Nb2Cr2CN (P4mm)

The starting structure is that of NbCrN (P4/nmm), with half of the N replaced by C in one ordered arrangement.

How was it computed?
We optimised the atoms and lattice with plane-wave PBEsol in VASP, keeping the symmetry. For comparison we relaxed it with the machine-learned potential SevenNet-0.

Computing times, on virtual CPUs of a shared server
Method | k-points | One run
PBEsol (VASP) | 12×12×5 | 2.2 min on 1 CPU
SevenNet-0 | n/a | under 1 s on 1 CPU
One run is the wall time to compute the 6-atom cell from scratch, at fixed geometry with those k-points, plus any analysis of its bands, orbitals and charges, which differs between methods.

The density of states is a broadened average over interpolated bands, and can be 20% or more from the value at the Fermi level itself. The properties listed below are for a state with no moment on Cr. The formation energy's elemental references include diamond-cubic C.

Where are the atoms?
data_Nb2Cr2CN
_symmetry_space_group_name_H-M 'P4mm'
_symmetry_Int_Tables_number 99
_cell_length_a 3.037
_cell_length_b 3.037
_cell_length_c 7.214
_cell_angle_alpha 90
_cell_angle_beta 90
_cell_angle_gamma 90
loop_
_atom_site_label
_atom_site_fract_x
_atom_site_fract_y
_atom_site_fract_z
C1 0.5 0.5 0.1437
N1 0 0 0.8547
Cr1 0 0 0.5813
Cr2 0.5 0.5 0.4205
Nb1 0.5 0.5 0.8328
Nb2 0 0 0.167

What does the calculation predict?
Formation energy (eV/atom): PBEsol gives −0.655, SevenNet-0 gives −0.581
Volume per atom (Å³): PBEsol gives 11.09, SevenNet-0 gives 11.31
Bulk modulus (GPa): PBEsol gives 299, SevenNet-0 gives 258
Density of states at E_F (states/eV per atom): PBEsol gives 0.40
Shear modulus (GPa): PBEsol gives 173, SevenNet-0 gives 72
Debye temperature from elasticity (K): PBEsol gives 696, SevenNet-0 gives 458

It has no band gap in PBEsol, and the states at the Fermi level are mainly Cr d and Nb d.

What is known of its stability?
At 0 K, PBEsol finds no imaginary vibration at the zone centre, though SevenNet-0 finds a vibration that is very soft or unstable.